Relaxed structures: Mg2Al

The crystal structure of Mg2Al was changed from C2/c to Cmcm, Pnma or P21/m. The composition was held, and the atoms and the lattice relaxed within each structure's symmetry.

Mg2Al (C2/c), relaxed in r2SCAN (VASP):
{"group": "C2/c", "cell": {"a": 9.066, "b": 5.274, "c": 5.948, "beta": 122.5}, "sites": [["Al", "4e", 0, 0.4212, 0.25], ["Mg", "8f", 0.1691, 0.0879, 0.7489]]}

Mg2Al (C2/c), relaxed in PBEsol (VASP):
{"group": "C2/c", "cell": {"a": 9.085, "b": 5.287, "c": 5.962, "beta": 122.59}, "sites": [["Al", "4e", 0, 0.4208, 0.25], ["Mg", "8f", 0.169, 0.0877, 0.7489]]}

Mg2Al (C2/c), relaxed in revTPSS (VASP):
{"group": "C2/c", "cell": {"a": 9.088, "b": 5.29, "c": 5.962, "beta": 122.51}, "sites": [["Al", "4e", 0, 0.4208, 0.25], ["Mg", "8f", 0.169, 0.0878, 0.7489]]}

Mg2Al (C2/c), relaxed in OFR2 (VASP):
{"group": "C2/c", "cell": {"a": 9.033, "b": 5.248, "c": 5.914, "beta": 122.49}, "sites": [["Al", "4e", 0, 0.4215, 0.25], ["Mg", "8f", 0.169, 0.0871, 0.7488]]}

Mg2Al (C2/c), relaxed in HSE06 (VASP):
{"group": "C2/c", "cell": {"a": 9.078, "b": 5.248, "c": 5.987, "beta": 121.25}, "sites": [["Al", "4e", 0, 0.4217, 0.25], ["Mg", "8f", 0.169, 0.0857, 0.75]]}

Mg2Al (Cmcm), relaxed in r2SCAN (VASP):
{"group": "Cmcm", "cell": {"a": 9.196, "b": 5.191, "c": 5.02}, "sites": [["Al", "4c", 0, 0.3399, 0.25], ["Mg", "8g", 0.1619, 0.1737, 0.75]]}

Mg2Al (Cmcm), relaxed in PBEsol (VASP):
{"group": "Cmcm", "cell": {"a": 9.205, "b": 5.206, "c": 5.033}, "sites": [["Al", "4c", 0, 0.3394, 0.25], ["Mg", "8g", 0.1623, 0.1732, 0.75]]}

Mg2Al (Cmcm), relaxed in revTPSS (VASP):
{"group": "Cmcm", "cell": {"a": 9.189, "b": 5.216, "c": 5.039}, "sites": [["Al", "4c", 0, 0.3399, 0.25], ["Mg", "8g", 0.1623, 0.1729, 0.75]]}

Mg2Al (Cmcm), relaxed in OFR2 (VASP):
{"group": "Cmcm", "cell": {"a": 9.136, "b": 5.175, "c": 4.996}, "sites": [["Al", "4c", 0, 0.3398, 0.25], ["Mg", "8g", 0.1624, 0.1724, 0.75]]}

Mg2Al (Pnma), relaxed in r2SCAN (VASP):
{"group": "Pnma", "cell": {"a": 7.625, "b": 3.055, "c": 10.445}, "sites": [["Al", "4c", 0.1283, 0.25, 0.2947], ["Mg", "4c", 0.079, 0.25, 0.8878], ["Mg", "4c", 0.1626, 0.25, 0.5838]]}

Mg2Al (Pnma), relaxed in PBEsol (VASP):
{"group": "Pnma", "cell": {"a": 7.625, "b": 3.066, "c": 10.47}, "sites": [["Al", "4c", 0.1278, 0.25, 0.2934], ["Mg", "4c", 0.0801, 0.25, 0.8886], ["Mg", "4c", 0.1616, 0.25, 0.583]]}

Mg2Al (Pnma), relaxed in revTPSS (VASP):
{"group": "Pnma", "cell": {"a": 7.624, "b": 3.072, "c": 10.474}, "sites": [["Al", "4c", 0.1281, 0.25, 0.2933], ["Mg", "4c", 0.0799, 0.25, 0.8885], ["Mg", "4c", 0.1616, 0.25, 0.5831]]}

Mg2Al (Pnma), relaxed in OFR2 (VASP):
{"group": "Pnma", "cell": {"a": 7.571, "b": 3.046, "c": 10.392}, "sites": [["Al", "4c", 0.1277, 0.25, 0.2937], ["Mg", "4c", 0.0802, 0.25, 0.8886], ["Mg", "4c", 0.1634, 0.25, 0.5838]]}

Mg2Al (P21/m), relaxed in r2SCAN (VASP):
{"group": "P2_1/m", "cell": {"a": 5.079, "b": 3.084, "c": 7.965, "beta": 101.7}, "sites": [["Al", "2e", 0.1327, 0.75, 0.634], ["Mg", "2e", 0.2343, 0.25, 0.953], ["Mg", "2e", 0.357, 0.75, 0.3172]]}

Mg2Al (P21/m), relaxed in PBEsol (VASP):
{"group": "P2_1/m", "cell": {"a": 5.123, "b": 3.03, "c": 8.119, "beta": 102.53}, "sites": [["Al", "2e", 0.1396, 0.75, 0.634], ["Mg", "2e", 0.2334, 0.25, 0.9521], ["Mg", "2e", 0.3504, 0.75, 0.3153]]}

Mg2Al (P21/m), relaxed in revTPSS (VASP):
{"group": "P2_1/m", "cell": {"a": 5.091, "b": 3.091, "c": 7.993, "beta": 101.8}, "sites": [["Al", "2e", 0.1327, 0.75, 0.6343], ["Mg", "2e", 0.2345, 0.25, 0.9537], ["Mg", "2e", 0.3571, 0.75, 0.3176]]}

Mg2Al (P21/m), relaxed in OFR2 (VASP):
{"group": "P2_1/m", "cell": {"a": 5.055, "b": 3.071, "c": 7.911, "beta": 101.51}, "sites": [["Al", "2e", 0.1325, 0.75, 0.635], ["Mg", "2e", 0.235, 0.25, 0.9544], ["Mg", "2e", 0.357, 0.75, 0.3167]]}

Mg2Al (P21/m), relaxed in HSE06 (VASP):
{"group": "P2_1/m", "cell": {"a": 5.104, "b": 3.086, "c": 8.091, "beta": 102.24}, "sites": [["Al", "2e", 0.1347, 0.75, 0.6331], ["Mg", "2e", 0.2332, 0.25, 0.9511], ["Mg", "2e", 0.3543, 0.75, 0.3169]]}
